Relaxed structures: Sn2GeSi

Films of Sn2GeSi with (11-20) faces were cut to different thicknesses. Hydrogen caps every broken bond. The in-plane lattice was held at the bulk's, and all atoms relaxed.

Sn2GeSi (R3m), relaxed in PBEsol (GPAW):
{"group": "R3m", "cell": {"a": 4.246, "c": 21.324}, "sites": [["Ge", "3a", 0, 0, 0.6307], ["Si", "3a", 0, 0, 0.9957], ["Sn", "3a", 0, 0, 0.1168], ["Sn", "3a", 0, 0, 0.5067]]}

The (11-20) surface of Sn2GeSi (R3m), 4.2 Å film, hydrogen-capped, relaxed in PBEsol (GPAW):
16
Lattice="7.5184 -0.0052 0 -2.3928 6.9536 0 0 0 17.8355" pbc="T T F"
H 3.179 3.453 6.406
H 1.984 6.085 6.427
H -0.429 3.228 6.737
H -1.952 6.374 6.716
Sn 3.912 2.69 7.77
Sn 1.278 6.872 7.793
Si -1.178 3.571 8.001
Ge -1.195 5.993 8.032
Si 0.018 0.094 9.834
Ge 0.001 2.516 9.803
Sn 2.474 3.396 10.043
Sn 2.716 6.167 10.065
H -0.756 2.897 11.12
H -1.626 6.705 11.099
H 3.181 2.608 11.408
H 1.983 6.929 11.43

The (11-20) surface of Sn2GeSi (R3m), 6.4 Å film, hydrogen-capped, relaxed in PBEsol (GPAW):
20
Lattice="7.5184 -0.0052 0 -2.3928 6.9536 0 0 0 19.9572" pbc="T T F"
H 3.282 3.518 6.335
H 1.886 6.044 6.334
H -0.352 3.245 6.846
H -2.031 6.331 6.801
Sn 3.941 2.689 7.702
Sn 1.248 6.881 7.707
Si -1.152 3.557 8.091
Ge -1.217 6.003 8.102
Si 0.028 0.057 9.979
Ge -0.018 2.541 9.979
Sn 2.502 3.396 9.979
Sn 2.687 6.165 9.979
Si -1.152 3.557 11.866
Ge -1.217 6.003 11.855
Sn 3.941 2.689 12.255
Sn 1.248 6.881 12.25
H -0.352 3.245 13.111
H -2.031 6.331 13.156
H 3.282 3.518 13.622
H 1.886 6.044 13.624

The (11-20) surface of Sn2GeSi (R3m), 8.5 Å film, hydrogen-capped, relaxed in PBEsol (GPAW):
24
Lattice="7.5184 -0.0052 0 -2.3928 6.9536 0 0 0 22.0788" pbc="T T F"
H 3.343 3.531 6.257
H 1.829 6.029 6.263
H -0.319 3.247 6.931
H -2.066 6.332 6.893
Sn 3.941 2.689 7.646
Sn 1.252 6.883 7.654
Si -1.165 3.554 8.147
Ge -1.2 6.005 8.163
Sn 2.476 3.405 9.903
Sn 2.71 6.158 9.91
Si 0.053 0.043 10.059
Ge -0.044 2.551 10.055
Si -1.143 3.52 12.02
Ge -1.241 6.028 12.023
Sn 3.907 2.681 12.169
Sn 1.279 6.882 12.176
Si 0.031 0.077 13.932
Ge -0.004 2.529 13.915
Sn 2.448 3.406 14.425
Sn 2.745 6.166 14.433
H -1.515 6.724 15.148
H -0.869 2.855 15.186
H 4.54 0.054 15.821
H 3.025 2.552 15.816
